Relaxed structures: OsO3

In OsO3, every Os atom was replaced by Mo, Tc or W. Each began in the structure of OsO3, and the atoms and the lattice relaxed within its symmetry.

OsO3 (Pm-3m), relaxed in PBE (VASP):
{"group": "Pm-3m", "cell": {"a": 3.775}, "sites": [["O", "3d", 0, 0, 0.5], ["Os", "1a", 0, 0, 0]]}

TcO3 (Pm-3m), unstable to distortion according to a learned potential, relaxed in PBE (VASP) (doubtful):
{"group": "Pm-3m", "cell": {"a": 3.753}, "sites": [["O", "3d", 0, 0, 0.5], ["Tc", "1a", 0, 0, 0]]}

MoO3 (Pm-3m), held on the lattice of OsO3, relaxed in PBE (VASP):
{"group": "Pm-3m", "cell": {"a": 3.775}, "sites": [["Mo", "1a", 0, 0, 0], ["O", "3d", 0, 0, 0.5]]}
